Relaxed structures: PbTiTe3

Sheets with different numbers of (0001) layers were taken from layered PbTiTe3, stacked as in the bulk. Indices refer to the conventional cell of the ordered crystal (R3m). Each sheet stands free in vacuum, and its atoms and in-plane lattice relaxed.

A sheet of PbTiTe3 (R3m), 1 layer, relaxed in rev-vdW-DF2 (Quantum ESPRESSO):
5
Lattice="3.9538 0 0 -1.9769 3.4241 0 0 0 20.9005" pbc="T T F"
Te 0 2.283 6.399
Ti 1.977 1.141 8.03
Te 0 0 9.676
Pb 0 2.283 12.62
Te 1.977 1.141 14.535

A sheet of PbTiTe3 (R3m), 2 layers, relaxed in rev-vdW-DF2 (Quantum ESPRESSO):
10
Lattice="3.9873 0 0 -1.9937 3.4531 0 0 0 31.7867" pbc="T T F"
Te 0 2.302 6.415
Ti 1.994 1.151 8.023
Te 0 0 9.662
Pb 0 2.302 12.522
Te 1.994 1.151 14.399
Te 0 0 17.41
Ti 0 2.302 19.008
Te 1.994 1.151 20.64
Pb 0 0 23.492
Te 0 2.302 25.38
